Relaxed structures: Ta6Ru7

Films of Ta6Ru7 with (10-11) faces were cut to different thicknesses. Each has the bulk's composition, and bare surfaces. The in-plane lattice was held at the bulk's, and all atoms relaxed.

Ta6Ru7 (R-3m), relaxed in PBEsol:
{"group": "R-3m", "cell": {"a": 5.099, "c": 26.902}, "sites": [["Ru", "3a", 0, 0, 0], ["Ru", "18h", 0.0028, 0.5014, 0.4102], ["Ta", "6c", 0, 0, 0.166], ["Ta", "6c", 0, 0, 0.3477], ["Ta", "6c", 0, 0, 0.4513]]}

The (10-11) surface of Ta6Ru7 (R-3m), 4.4 Å film, relaxed in r2SCAN:
13
Lattice="5.124 0 0 -2.562 9.1321 0 0 0 16.9335" pbc="T T F"
Ru 0 6.353 6.717
Ta 2.562 5.505 6.888
Ta 2.562 8.359 7.22
Ta 0 4.035 7.867
Ru 1.284 1.515 8.014
Ru 3.84 1.515 8.014
Ru 0 8.413 8.467
Ru -1.278 6.18 8.92
Ru 1.278 6.18 8.92
Ta 2.562 3.66 9.066
Ta 2.562 8.468 9.713
Ta 0 2.19 10.045
Ru 2.562 1.341 10.217

The (10-11) surface of Ta6Ru7 (R-3m), 4.4 Å film, relaxed in PBEsol:
13
Lattice="5.0993 0 0 -2.5497 9.0874 0 0 0 16.9335" pbc="T T F"
Ru 0 6.338 6.741
Ta 2.55 5.471 6.891
Ta 2.55 8.301 7.219
Ta 0 4.018 7.881
Ru 1.274 1.497 8.006
Ru 3.825 1.497 8.006
Ru 0 8.372 8.467
Ru -1.276 6.161 8.928
Ru 1.276 6.161 8.928
Ta 2.55 3.64 9.053
Ta 2.55 8.444 9.715
Ta 0 2.186 10.042
Ru 2.55 1.319 10.193

The (10-11) surface of Ta6Ru7 (R-3m), 8.7 Å film, relaxed in r2SCAN:
26
Lattice="5.124 0 0 -2.562 9.1321 0 0 0 21.2913" pbc="T T F"
Ru 0 5.954 6.532
Ta 2.562 5.255 6.904
Ta 2.562 8.279 7.396
Ta 0 3.892 7.864
Ru 1.297 1.556 8.051
Ru 3.827 1.556 8.051
Ru 0 8.437 8.377
Ru -1.282 6.285 8.801
Ru 1.282 6.285 8.801
Ta 2.562 3.661 9.246
Ta 2.562 8.578 10.094
Ru 2.562 1.01 10.224
Ta 0 2.197 10.422
Ta 0 4.78 10.869
Ru 2.562 5.966 11.067
Ta 0 7.53 11.197
Ta 2.562 3.315 12.045
Ru 1.282 0.691 12.49
Ru 3.842 0.691 12.49
Ru 2.562 7.671 12.914
Ru -1.297 5.421 13.24
Ru 1.297 5.421 13.24
Ta 0 3.084 13.427
Ta 0 7.829 13.895
Ta 2.562 1.721 14.387
Ru 0 1.022 14.76

The (10-11) surface of Ta6Ru7 (R-3m), 8.7 Å film, relaxed in PBEsol:
26
Lattice="5.0993 0 0 -2.5497 9.0874 0 0 0 21.2913" pbc="T T F"
Ru 0 6.003 6.587
Ta 2.55 5.264 6.916
Ta 2.55 8.25 7.386
Ta 0 3.895 7.887
Ru 1.285 1.552 8.049
Ru 3.815 1.552 8.049
Ru 0 8.394 8.367
Ru -1.276 6.258 8.839
Ru 1.276 6.258 8.839
Ta 2.55 3.654 9.25
Ta 2.55 8.535 10.088
Ru 2.55 1.019 10.212
Ta 0 2.183 10.418
Ta 0 4.759 10.873
Ru 2.55 5.923 11.079
Ta 0 7.494 11.203
Ta 2.55 3.288 12.042
Ru 1.276 0.684 12.452
Ru 3.823 0.684 12.452
Ru 2.55 7.635 12.924
Ru -1.285 5.39 13.242
Ru 1.285 5.39 13.242
Ta 0 3.047 13.405
Ta 0 7.78 13.906
Ta 2.55 1.678 14.376
Ru 0 0.939 14.704

The (10-11) surface of Ta6Ru7 (R-3m), 13.1 Å film, relaxed in r2SCAN:
39
Lattice="5.124 0 0 -2.562 9.1321 0 0 0 25.6491" pbc="T T F"
Ru 0 5.897 6.508
Ta 2.562 5.194 6.915
Ta 2.562 8.296 7.374
Ta 0 3.865 7.887
Ru 1.303 1.562 8.021
Ru 3.821 1.562 8.021
Ru 0 8.428 8.364
Ru -1.273 6.288 8.769
Ru 1.273 6.288 8.769
Ta 2.562 3.653 9.303
Ta 2.562 8.572 10.045
Ru 2.562 1.005 10.183
Ta 0 2.199 10.428
Ta 0 4.803 10.877
Ru 2.562 5.916 10.98
Ta 0 7.584 11.28
Ta 2.562 3.27 12.136
Ru 1.291 0.762 12.44
Ru 3.833 0.762 12.44
Ru 2.562 7.695 12.825
Ru -1.271 5.495 13.209
Ru 1.271 5.495 13.209
Ta 0 2.988 13.513
Ta 0 7.805 14.369
Ru 0 0.342 14.67
Ta 2.562 1.454 14.772
Ta 2.562 4.058 15.221
Ru 0 5.253 15.466
Ta 2.562 6.818 15.605
Ta 0 2.605 16.346
Ru -1.273 9.102 16.88
Ru 1.273 9.102 16.88
Ru 0 6.961 17.285
Ru -1.259 4.695 17.628
Ru 1.259 4.695 17.628
Ta 2.562 2.392 17.762
Ta 2.562 7.093 18.276
Ta 0 1.063 18.734
Ru 2.562 0.36 19.141

The (10-11) surface of Ta6Ru7 (R-3m), 13.1 Å film, relaxed in PBEsol:
39
Lattice="5.0993 0 0 -2.5497 9.0874 0 0 0 25.6491" pbc="T T F"
Ru 0 5.957 6.574
Ta 2.55 5.228 6.934
Ta 2.55 8.272 7.373
Ta 0 3.875 7.915
Ru 1.291 1.562 8.035
Ru 3.809 1.562 8.035
Ru 0 8.391 8.364
Ru -1.267 6.268 8.823
Ru 1.267 6.268 8.823
Ta 2.55 3.648 9.307
Ta 2.55 8.538 10.051
Ru 2.55 1.013 10.187
Ta 0 2.192 10.436
Ta 0 4.781 10.889
Ru 2.55 5.875 11.008
Ta 0 7.538 11.285
Ta 2.55 3.25 12.132
Ru 1.288 0.756 12.426
Ru 3.811 0.756 12.426
Ru 2.55 7.657 12.825
Ru -1.261 5.471 13.223
Ru 1.261 5.471 13.223
Ta 0 2.976 13.517
Ta 0 7.777 14.364
Ru 0 0.352 14.641
Ta 2.55 1.446 14.76
Ta 2.55 4.035 15.213
Ru 0 5.214 15.462
Ta 2.55 6.777 15.598
Ta 0 2.579 16.342
Ru -1.267 9.046 16.826
Ru 1.267 9.046 16.826
Ru 0 6.924 17.285
Ru -1.259 4.665 17.614
Ru 1.259 4.665 17.614
Ta 2.55 2.352 17.734
Ta 2.55 7.042 18.276
Ta 0 0.999 18.715
Ru 2.55 0.27 19.076
